Relaxed structures: Ba2ZrSnO6

In Ba2ZrSnO6, one Ba atom in 6 was replaced by Sc, Sr or Lu. All runs used one cell of 30 atoms, in which the atoms and the lattice relaxed.

Sc substituting for Ba in Ba2ZrSnO6 (P4/mmm), 1 in 6, relaxed in PBEsol (VASP):
30
Lattice="4.167 4.167 -0.0446 0.0443 0.0443 -8.3463 -8.3398 4.1728 0.0223" pbc="T T T"
Sn 2.016 2.015 -8.356
O 2.213 4.201 -8.376
O -4.138 6.385 -8.354
O -4.124 2.247 -8.29
O -1.925 4.215 -8.312
O 1.937 1.935 -6.27
O -1.891 2.162 -6.297
O -2.009 6.448 -6.32
Ba -4.084 4.182 -6.189
Ba 0.01 4.255 -6.212
Ba 4.183 4.182 -6.128
O 2.067 4.214 -4.446
O -4.124 6.239 -4.423
O -4.136 2.125 -4.272
O -2.047 4.203 -4.295
Zr -2.023 2.096 -4.159
Zr -2.075 6.316 -4.182
Zr 2.138 2.137 -4.148
O 0.057 2.174 -4.03
O -6.165 4.228 -4.008
O 2.595 2.593 -2.169
O -2.283 2.132 -2.117
Ba -4.155 4.179 -2.121
Ba 0.007 4.184 -2.144
O -2.04 6.056 -2.139
Sc 3.9 3.899 -1.224
O -0.089 1.782 -0.448
O -6.557 4.082 -0.426
Sn -2.115 2.119 -0.017
Sn -2.053 6.224 -0.039

Sr substituting for Ba in Ba2ZrSnO6 (P4/mmm), 1 in 6, relaxed in PBEsol (VASP):
{"group": "Cmm2", "cell": {"a": 5.879, "b": 17.636, "c": 8.242}, "sites": [["Ba", "2a", 0, 0, 0.2478], ["Ba", "4e", 0, 0.333, 0.2482], ["Ba", "4e", 0, 0.334, 0.753], ["O", "2b", 0, 0.5, 0.2474], ["O", "2b", 0, 0.5, 0.7522], ["O", "4c", 0.25, 0.25, 0.0025], ["O", "4c", 0.25, 0.25, 0.4977], ["O", "4e", 0, 0.1649, 0.2477], ["O", "4e", 0, 0.1667, 0.7524], ["O", "8f", 0.2468, 0.0821, 0.994], ["O", "8f", 0.2494, 0.083, 0.5025], ["Sn", "2b", 0, 0.5, 0.9993], ["Sn", "4e", 0, 0.1664, 0.9999], ["Sr", "2a", 0, 0, 0.7601], ["Zr", "2b", 0, 0.5, 0.5023], ["Zr", "4e", 0, 0.1661, 0.5012]]}

Lu substituting for Ba in Ba2ZrSnO6 (P4/mmm), 1 in 6, relaxed in PBEsol (VASP):
30
Lattice="4.1654 4.1834 -0.0243 -0.0042 0.0527 -8.36 -8.3104 4.1631 -0.0306" pbc="T T T"
Sn -2.03 6.265 -8.361
Sn 2.017 2.09 -8.348
O -4.168 6.409 -8.267
O 1.813 2.058 -6.295
O -1.99 2.223 -6.291
Ba -4.128 4.17 -6.256
O -1.944 6.351 -6.292
Ba 4.137 4.234 -6.186
Ba -0.007 4.265 -6.202
O -4.171 6.276 -4.586
O 2.039 4.238 -4.396
Zr 2.102 2.142 -4.183
O -6.21 4.242 -4.157
Zr -2.131 6.335 -4.201
O -0.033 6.304 -4.163
Zr -2.048 2.105 -4.145
O 0.017 2.206 -4.057
O -2.109 4.238 -4.138
O -5.768 6.588 -2.18
O -2.212 2.037 -2.136
Ba -4.147 4.154 -2.114
Ba 0.067 4.161 -2.128
O -2.552 6.445 -2.144
Lu -4.169 7.988 -1.472
O 0.008 1.791 -0.465
O -6.351 4.129 -0.227
O -4.138 2.11 -0.082
O 2.197 4.143 -0.055
O -1.979 4.154 -0.123
Sn -2.059 2.073 -0.047
